Trigonal Be4ZnSe5 from first principles

This crystal was derived from Mg4ZnSe5 (R3m) by replacing Mg by Be.

How was it computed?
Structure relaxed by r2SCAN in our DFT code. Also run on that structure: the hybrid HSE06 (our DFT code). Relaxed separately: PBEsol (VASP).

Computing times, on virtual CPUs of a shared AMD EPYC server
Method | k-points | One run
r2SCAN (our DFT code) | 7×7×7 | 93 s on 1 CPU
PBEsol (VASP) | 7×7×7 | not given
SCAN (VASP) | 7×7×7 | not given
TASK (VASP) | 7×7×7 | not given
B1WC (VASP) | 4×4×4 | not given
HSE06 (our DFT code) | 4×4×4 | 46 s on 2 CPUs
One run is the wall time to compute the 10-atom cell from scratch, at fixed geometry with those k-points, plus any analysis of its bands, orbitals and charges, which differs between methods.

For the thermal conductivity, force constants were fitted to randomly displaced supercells, with k-meshes of their own, for the phonons' Boltzmann equation with three-phonon, four-phonon and isotope scattering. The crystal is perfect, ordered and at its 0 K volume, and conduction and scattering by electrons are left out. With r2SCAN or PBEsol, half of about 90 measured crystals came within a fifth and nine in ten within a factor of 2, not counting the softest and most anharmonic, for which no value is given. A random alloy can conduct several times less than an ordered one, and tens of times less if its masses differ widely. A learned potential lacks long-range dipole forces, and is typically 10 to 25% from DFT.

What does the calculation predict?
Property | r2SCAN | HSE06 | PBEsol
Band gap (eV) | 2.62 | 3.06 | 1.96
Formation energy (eV/atom) | −0.893 | n/a | −0.747
Volume per atom (Å³) | 18.29 | n/a | 18.00
Mean lattice thermal conductivity at 300 K (W/(m K)) | 29.1 | n/a | 30.2

In r2SCAN the gap is indirect; the valence edge is mainly Se p; the conduction edge is mainly Be p.

What is known of its stability?
At 0 K, r2SCAN finds no imaginary vibration at the zone centre.

Where are the atoms?
Trigonal, R3m (No. 160, hexagonal axes), with a = 3.721 Å, c = 45.755 Å
Be 3a (0, 0, 0.9986), 3a (0, 0, 0.2027), 3a (0, 0, 0.3966), 3a (0, 0, 0.6006)
Zn 3a (0, 0, 0.7988)
Se 3a (0, 0, 0.1541), 3a (0, 0, 0.3478), 3a (0, 0, 0.5518), 3a (0, 0, 0.7457), 3a (0, 0, 0.9498)